Relaxed structures: La5AuSn2

In La5AuSn2, one Sn atom in 8 was replaced by Ge, As or Sb. All runs used one cell of 32 atoms, in which the atoms and the lattice relaxed.

La5AuSn2 (Pbam), relaxed in PBEsol:
{"group": "Pbam", "cell": {"a": 8.101, "b": 12.75, "c": 4.87}, "sites": [["Au", "2c", 0, 0.5, 0], ["La", "2a", 0, 0, 0], ["La", "4g", 0.1577, 0.2819, 0], ["La", "4h", 0.1891, 0.5656, 0.5], ["Sn", "4h", 0.0714, 0.8294, 0.5]]}

La5AuSn2 (Pbam), relaxed in HSE06:
{"group": "Pbam", "cell": {"a": 8.353, "b": 13.024, "c": 4.886}, "sites": [["Au", "2c", 0, 0.5, 0], ["La", "2a", 0, 0, 0], ["La", "4g", 0.1604, 0.2834, 0], ["La", "4h", 0.1845, 0.5651, 0.5], ["Sn", "4h", 0.0668, 0.8296, 0.5]]}

La5AuSn2 (Pbam), relaxed in HSEsol:
{"group": "Pbam", "cell": {"a": 8.219, "b": 12.874, "c": 4.853}, "sites": [["Au", "2c", 0, 0.5, 0], ["La", "2a", 0, 0, 0], ["La", "4g", 0.1602, 0.2827, 0], ["La", "4h", 0.1853, 0.5646, 0.5], ["Sn", "4h", 0.0676, 0.8295, 0.5]]}

Ge substituting for Sn in La5AuSn2 (Pbam), 1 in 8, relaxed in r2SCAN:
32
Lattice="-8.3338 -0.0126 -4.8592 8.3338 0.0126 -4.8592 -0.0201 -12.9767 0" pbc="T T T"
Au -0.006 -6.472 -9.711
La 0.031 -0.051 -9.654
La 2.582 -12.128 -7.289
Sn -0.591 -10.758 -7.289
Sn 3.577 -8.699 -7.289
La -1.57 -7.343 -7.289
La 1.554 -5.597 -7.289
Sn -3.637 -4.255 -7.289
Ge 0.526 -2.192 -7.289
La -2.587 -0.889 -7.289
La -2.863 -10.187 -4.855
La 5.47 -10.174 -4.863
La -7.034 -9.31 -4.867
La 1.3 -9.298 -4.852
La -4.174 -6.483 -4.853
Au -0.006 -6.472 -4.866
La 4.16 -6.47 -4.865
La -1.302 -3.646 -4.925
La 2.79 -2.8 -4.936
La 0.031 -0.051 -4.923
Au -4.172 -0.026 -4.857
Au 4.161 -0.013 -4.861
La 7.031 -3.633 -4.793
La -5.543 -2.812 -4.782
La 2.581 -12.146 -2.43
Sn -0.58 -10.791 -2.43
Sn 3.584 -8.704 -2.43
La -1.57 -7.331 -2.43
La 1.547 -5.612 -2.43
Sn -3.564 -4.263 -2.43
Sn 0.573 -2.222 -2.43
La -2.581 -0.845 -2.43

Ge substituting for Sn in La5AuSn2 (Pbam), 1 in 8, relaxed in PBEsol:
32
Lattice="-8.0791 -0.0187 -4.8467 8.0791 0.0187 -4.8467 -0.0294 -12.71 0" pbc="T T T"
Au -0.009 -6.336 -9.684
La 0.028 -0.046 -9.634
La 2.47 -11.902 -7.27
Sn -0.604 -10.537 -7.27
Sn 3.436 -8.516 -7.27
La -1.549 -7.188 -7.27
La 1.515 -5.45 -7.27
Sn -3.519 -4.173 -7.27
Ge 0.528 -2.143 -7.27
La -2.465 -0.876 -7.27
La 5.288 -9.94 -4.854
Au -0.009 -6.336 -4.856
La 4.021 -6.335 -4.856
La -1.268 -3.547 -4.915
La 2.703 -2.76 -4.929
Au -4.03 -0.037 -4.851
La 0.028 -0.046 -4.906
La -2.791 -9.959 -4.839
La -6.832 -9.147 -4.849
La 1.247 -9.129 -4.844
La -4.058 -6.354 -4.838
La 6.811 -3.528 -4.779
La -5.376 -2.778 -4.764
Au 4.049 -0.018 -4.843
La 2.485 -11.89 -2.423
Sn -0.59 -10.57 -2.423
Sn 3.443 -8.519 -2.423
La -1.54 -7.191 -2.423
La 1.507 -5.498 -2.423
Sn -3.428 -4.182 -2.423
Sn 0.577 -2.174 -2.423
La -2.483 -0.832 -2.423

Ge substituting for Sn in La5AuSn2 (Pbam), 1 in 8, relaxed in HSE06:
32
Lattice="-8.3313 -0.0118 -4.8662 8.3313 0.0118 -4.8662 -0.0187 -12.9758 0" pbc="T T T"
Au -0.004 -6.474 -9.727
La 0.026 -0.048 -9.67
La 2.61 -12.126 -7.299
Sn -0.572 -10.762 -7.299
Sn 3.593 -8.694 -7.299
La -1.544 -7.338 -7.299
La 1.532 -5.61 -7.299
Sn -3.653 -4.258 -7.299
Ge 0.508 -2.184 -7.299
La -2.612 -0.882 -7.299
La -2.84 -10.18 -4.863
La 5.491 -10.168 -4.87
La -7.01 -9.314 -4.876
La 1.322 -9.302 -4.857
La -4.174 -6.482 -4.861
Au -0.004 -6.474 -4.871
La 4.157 -6.47 -4.872
La -1.324 -3.647 -4.932
La 2.773 -2.801 -4.943
Au -4.169 -0.024 -4.864
La 0.026 -0.048 -4.929
Au 4.162 -0.012 -4.868
La 7.008 -3.636 -4.801
La -5.559 -2.813 -4.789
La 2.602 -12.151 -2.433
Sn -0.563 -10.794 -2.433
Sn 3.602 -8.699 -2.433
La -1.548 -7.328 -2.433
La 1.526 -5.615 -2.433
Sn -3.58 -4.268 -2.433
Sn 0.556 -2.218 -2.433
La -2.601 -0.839 -2.433

Ge substituting for Sn in La5AuSn2 (Pbam), 1 in 8, relaxed in HSEsol:
32
Lattice="-8.1968 -0.0131 -4.8352 8.1968 0.0131 -4.8352 -0.0208 -12.8277 0" pbc="T T T"
Au -0.005 -6.398 -9.664
La 0.026 -0.045 -9.61
La 2.558 -12.003 -7.253
Sn -0.569 -10.637 -7.253
Sn 3.529 -8.595 -7.253
La -1.526 -7.244 -7.253
La 1.512 -5.548 -7.253
Sn -3.593 -4.21 -7.253
Ge 0.504 -2.159 -7.253
La -2.557 -0.867 -7.253
La -1.308 -3.593 -4.9
La 2.722 -2.781 -4.911
La 0.026 -0.045 -4.895
La -2.795 -10.054 -4.831
La 5.402 -10.041 -4.84
La -6.896 -9.22 -4.843
La 1.301 -9.207 -4.828
La -4.108 -6.409 -4.829
Au -0.005 -6.398 -4.841
La 4.089 -6.396 -4.842
La 6.889 -3.579 -4.77
La -5.475 -2.794 -4.759
Au -4.098 -0.028 -4.835
Au 4.099 -0.015 -4.835
La 2.557 -12.019 -2.418
Sn -0.56 -10.669 -2.418
Sn 3.537 -8.599 -2.418
La -1.527 -7.237 -2.418
La 1.504 -5.56 -2.418
Sn -3.518 -4.219 -2.418
Sn 0.55 -2.194 -2.418
La -2.556 -0.824 -2.418

As substituting for Sn in La5AuSn2 (Pbam), 1 in 8, relaxed in r2SCAN:
32
Lattice="-8.3542 -0.0113 -4.8456 8.3542 0.0113 -4.8456 -0.0182 -12.9457 0" pbc="T T T"
Au 0.001 -6.447 -9.683
La 0.033 -0.037 -9.645
La 2.582 -12.077 -7.268
Sn -0.593 -10.742 -7.268
Sn 3.581 -8.683 -7.268
La -1.572 -7.331 -7.268
La 1.588 -5.617 -7.268
Sn -3.64 -4.233 -7.268
As 0.533 -2.204 -7.268
La -2.581 -0.892 -7.268
La -7.057 -9.281 -4.859
La 4.175 -6.454 -4.851
Au 0.001 -6.447 -4.853
La -1.298 -3.641 -4.917
La 2.81 -2.788 -4.925
La 0.033 -0.037 -4.892
La -2.884 -10.177 -4.845
La 5.47 -10.166 -4.846
La 1.297 -9.27 -4.832
La -4.179 -6.466 -4.841
La 7.056 -3.63 -4.774
La -5.544 -2.799 -4.766
Au -4.198 -0.033 -4.848
Au 4.156 -0.021 -4.843
La 2.561 -12.114 -2.423
Sn -0.596 -10.762 -2.423
Sn 3.591 -8.684 -2.423
La -1.582 -7.307 -2.423
La 1.563 -5.587 -2.423
Sn -3.562 -4.244 -2.423
Sn 0.577 -2.223 -2.423
La -2.574 -0.844 -2.423

As substituting for Sn in La5AuSn2 (Pbam), 1 in 8, relaxed in PBEsol:
32
Lattice="-8.0941 -0.0186 -4.8352 8.0941 0.0186 -4.8352 -0.0294 -12.6704 0" pbc="T T T"
Au -0.003 -6.306 -9.66
La 0.029 -0.038 -9.621
La 2.464 -11.867 -7.253
Sn -0.604 -10.51 -7.253
Sn 3.441 -8.496 -7.253
La -1.546 -7.171 -7.253
La 1.544 -5.464 -7.253
Sn -3.531 -4.149 -7.253
As 0.533 -2.144 -7.253
La -2.459 -0.883 -7.253
La -1.267 -3.528 -4.917
La 2.703 -2.752 -4.929
La 0.029 -0.038 -4.884
La -2.804 -9.938 -4.828
La 5.29 -9.92 -4.842
La -6.844 -9.118 -4.842
La 1.25 -9.099 -4.828
La -4.058 -6.331 -4.825
Au -0.003 -6.306 -4.845
La 4.036 -6.312 -4.845
La 6.827 -3.51 -4.753
Au -4.049 -0.046 -4.848
Au 4.046 -0.027 -4.823
La -5.391 -2.77 -4.742
La 2.468 -11.851 -2.418
Sn -0.6 -10.534 -2.418
Sn 3.454 -8.493 -2.418
La -1.547 -7.159 -2.418
La 1.516 -5.471 -2.418
Sn -3.424 -4.158 -2.418
Sn 0.573 -2.172 -2.418
La -2.484 -0.825 -2.418

As substituting for Sn in La5AuSn2 (Pbam), 1 in 8, relaxed in HSE06:
32
Lattice="-8.3454 -0.0099 -4.8524 8.3454 0.0099 -4.8524 -0.016 -12.9573 0" pbc="T T T"
La 0.022 -0.035 -9.66
La 2.61 -12.085 -7.279
Sn -0.573 -10.757 -7.279
Sn 3.595 -8.685 -7.279
La -1.546 -7.335 -7.279
La 1.566 -5.639 -7.279
Sn -3.654 -4.241 -7.279
As 0.509 -2.195 -7.279
La -2.601 -0.887 -7.279
La -2.859 -10.18 -4.852
La 5.487 -10.17 -4.853
La -7.028 -9.291 -4.868
Au 0.002 -6.459 -4.858
La 4.169 -6.46 -4.856
La -1.314 -3.653 -4.926
La 2.793 -2.785 -4.934
Au -4.19 -0.028 -4.855
La 0.022 -0.035 -4.898
La 1.318 -9.281 -4.837
Au -8.344 -6.469 -4.847
La -4.176 -6.469 -4.849
La 7.032 -3.643 -4.778
La -5.552 -2.795 -4.771
Au 4.156 -0.019 -4.85
La 2.583 -12.135 -2.426
Sn -0.578 -10.776 -2.426
Sn 3.606 -8.688 -2.426
La -1.56 -7.312 -2.426
La 1.54 -5.593 -2.426
Sn -3.574 -4.254 -2.426
Sn 0.561 -2.219 -2.426
La -2.592 -0.841 -2.426

As substituting for Sn in La5AuSn2 (Pbam), 1 in 8, relaxed in HSEsol:
32
Lattice="-8.2019 -0.013 -4.8249 8.2019 0.013 -4.8249 -0.0207 -12.7981 0" pbc="T T T"
Au -0.001 -6.375 -9.643
La 0.023 -0.033 -9.607
La 2.551 -11.964 -7.237
Sn -0.572 -10.623 -7.237
Sn 3.525 -8.58 -7.237
La -1.526 -7.236 -7.237
La 1.541 -5.568 -7.237
Sn -3.593 -4.19 -7.237
As 0.508 -2.163 -7.237
La -2.543 -0.873 -7.237
La -1.299 -3.586 -4.9
La 2.733 -2.768 -4.909
La 0.023 -0.033 -4.867
La -2.811 -10.043 -4.823
La 5.391 -10.03 -4.827
La -6.906 -9.195 -4.837
La 1.296 -9.182 -4.813
La -4.106 -6.39 -4.819
Au -0.001 -6.375 -4.832
La 4.096 -6.377 -4.83
La 6.903 -3.573 -4.75
Au -4.113 -0.035 -4.831
Au 4.089 -0.022 -4.818
La -5.469 -2.781 -4.741
La 2.532 -11.991 -2.412
Sn -0.575 -10.64 -2.412
Sn 3.536 -8.58 -2.412
La -1.538 -7.216 -2.412
La 1.514 -5.536 -2.412
Sn -3.507 -4.201 -2.412
Sn 0.553 -2.194 -2.412
La -2.545 -0.821 -2.412

Sb substituting for Sn in La5AuSn2 (Pbam), 1 in 8, relaxed in r2SCAN:
32
Lattice="-8.3853 0.001 -4.8705 8.3853 -0.001 -4.8705 0.0015 -12.9864 0" pbc="T T T"
La 2.615 -12.125 -7.306
Sn -0.578 -10.776 -7.306
Sn 3.609 -8.716 -7.306
La -1.565 -7.347 -7.306
La 1.592 -5.669 -7.306
Sn -3.604 -4.268 -7.306
Sb 0.587 -2.232 -7.306
La -2.608 -0.854 -7.306
La 0.001 -12.974 -4.854
La -2.883 -10.19 -4.872
La 5.502 -10.191 -4.869
La -7.065 -9.298 -4.876
La 1.32 -9.299 -4.865
Au -8.378 -6.485 -4.871
La -4.196 -6.493 -4.872
Au 0.007 -6.486 -4.87
La 4.19 -6.494 -4.869
La -1.323 -3.69 -4.869
La 7.063 -3.691 -4.872
La -5.497 -2.801 -4.875
La 2.889 -2.802 -4.866
Au -4.206 -0.005 -4.876
Au 4.18 -0.006 -4.865
La 2.598 -12.135 -2.435
Sn -0.593 -10.76 -2.435
Sn 3.614 -8.714 -2.435
La -1.576 -7.339 -2.435
La 1.578 -5.63 -2.435
Sn -3.61 -4.268 -2.435
Sn 0.582 -2.224 -2.435
La -2.608 -0.846 -2.435
La 0.001 -12.974 -0.016

Sb substituting for Sn in La5AuSn2 (Pbam), 1 in 8, relaxed in PBEsol:
32
Lattice="-8.1227 -0.0014 -4.8587 8.1227 0.0014 -4.8587 -0.0023 -12.7197 0" pbc="T T T"
La 2.51 -11.891 -7.288
Sn -0.582 -10.555 -7.288
Sn 3.476 -8.536 -7.288
La -1.531 -7.197 -7.288
La 1.554 -5.547 -7.288
Sn -3.481 -4.184 -7.288
Sb 0.584 -2.18 -7.288
La -2.512 -0.84 -7.288
La -2.791 -9.956 -4.857
La 5.331 -9.955 -4.861
La -6.843 -9.135 -4.863
La 1.28 -9.134 -4.855
Au -8.117 -6.355 -4.86
La -4.065 -6.36 -4.858
Au 0.006 -6.353 -4.857
La 4.058 -6.358 -4.859
La -1.282 -3.584 -4.865
La 6.841 -3.582 -4.852
La -5.336 -2.771 -4.856
La 2.787 -2.77 -4.862
Au -4.073 -0.006 -4.866
Au 4.05 -0.005 -4.852
La -0.001 -12.712 -4.85
La 2.501 -11.883 -2.429
Sn -0.591 -10.542 -2.429
Sn 3.485 -8.531 -2.429
La -1.544 -7.185 -2.429
La 1.54 -5.514 -2.429
Sn -3.477 -4.182 -2.429
Sn 0.577 -2.175 -2.429
La -2.515 -0.826 -2.429
La -0.001 -12.712 -0.009

Sb substituting for Sn in La5AuSn2 (Pbam), 1 in 8, relaxed in HSE06:
32
Lattice="-8.3743 0.0014 -4.8755 8.3743 -0.0014 -4.8755 0.0022 -12.9964 0" pbc="T T T"
La 2.633 -12.14 -7.313
Sn -0.56 -10.792 -7.313
Sn 3.621 -8.717 -7.313
La -1.544 -7.349 -7.313
La 1.568 -5.674 -7.313
Sn -3.617 -4.277 -7.313
Sb 0.568 -2.227 -7.313
La -2.624 -0.852 -7.313
La -0.003 -12.987 -4.86
La -2.859 -10.194 -4.876
La 5.516 -10.195 -4.875
La -7.037 -9.306 -4.88
La 1.338 -9.307 -4.871
Au -8.367 -6.492 -4.876
La -4.192 -6.496 -4.877
Au 0.007 -6.494 -4.875
La 4.182 -6.498 -4.874
La -1.336 -3.697 -4.876
La 7.039 -3.698 -4.875
La -5.506 -2.799 -4.877
La 2.868 -2.8 -4.873
Au -4.198 -0.003 -4.88
Au 4.176 -0.004 -4.871
La 2.62 -12.15 -2.438
Sn -0.574 -10.775 -2.438
Sn 3.625 -8.716 -2.438
La -1.554 -7.342 -2.438
La 1.554 -5.637 -2.438
Sn -3.62 -4.276 -2.438
Sn 0.566 -2.218 -2.438
La -2.626 -0.844 -2.438
La -0.003 -12.987 -0.016

Sb substituting for Sn in La5AuSn2 (Pbam), 1 in 8, relaxed in HSEsol:
32
Lattice="-8.2329 0.0001 -4.848 8.2329 -0.0001 -4.848 0.0001 -12.8367 0" pbc="T T T"
La 2.583 -12.006 -7.272
Sn -0.556 -10.658 -7.272
Sn 3.556 -8.612 -7.272
La -1.52 -7.249 -7.272
La 1.543 -5.612 -7.272
Sn -3.554 -4.224 -7.272
Sb 0.562 -2.198 -7.272
La -2.577 -0.834 -7.272
La -6.914 -9.208 -4.851
Au -4.128 -0.005 -4.854
La -0.003 -12.826 -4.831
La -2.807 -10.055 -4.848
La 5.426 -10.055 -4.848
La 1.319 -9.208 -4.844
Au -8.227 -6.412 -4.849
La -4.12 -6.418 -4.849
Au 0.006 -6.412 -4.847
La 4.113 -6.418 -4.847
La -1.32 -3.632 -4.85
La 6.913 -3.632 -4.846
La -5.423 -2.784 -4.848
La 2.81 -2.784 -4.848
Au 4.105 -0.005 -4.842
La 2.569 -12.01 -2.424
Sn -0.569 -10.64 -2.424
Sn 3.56 -8.609 -2.424
La -1.531 -7.241 -2.424
La 1.531 -5.578 -2.424
Sn -3.556 -4.222 -2.424
Sn 0.559 -2.194 -2.424
La -2.578 -0.822 -2.424
La -0.003 -12.826 -0.017
